Relaxed structures: Al5P3As2

In Al5P3As2, every P atom was replaced by N or Sb. Each began in the structure of Al5P3As2, and the atoms and the lattice relaxed within its symmetry.

Al5N3As2 (I-4m2), relaxed in PBEsol (VASP):
{"group": "I-4m2", "cell": {"a": 3.403, "c": 24.87}, "sites": [["Al", "2a", 0, 0, 0], ["Al", "4e", 0, 0, 0.2122], ["Al", "4e", 0, 0, 0.423], ["As", "4f", 0, 0.5, 0.1439], ["N", "2d", 0, 0.5, 0.75], ["N", "4f", 0, 0.5, 0.538]]}

Al5N3As2 (I-4m2), relaxed in LAK (VASP):
{"group": "I-4m2", "cell": {"a": 3.492, "c": 24.021}, "sites": [["Al", "2a", 0, 0, 0], ["Al", "4e", 0, 0, 0.2096], ["Al", "4e", 0, 0, 0.4225], ["As", "4f", 0, 0.5, 0.1435], ["N", "2d", 0, 0.5, 0.75], ["N", "4f", 0, 0.5, 0.5371]]}

Al5Sb3As2 (I-4m2), relaxed in LAK (VASP):
{"group": "I-4m2", "cell": {"a": 4.281, "c": 30.281}, "sites": [["Al", "2a", 0, 0, 0], ["Al", "4e", 0, 0, 0.197], ["Al", "4e", 0, 0, 0.3939], ["As", "4f", 0, 0.5, 0.1515], ["Sb", "2d", 0, 0.5, 0.75], ["Sb", "4f", 0, 0.5, 0.5531]]}
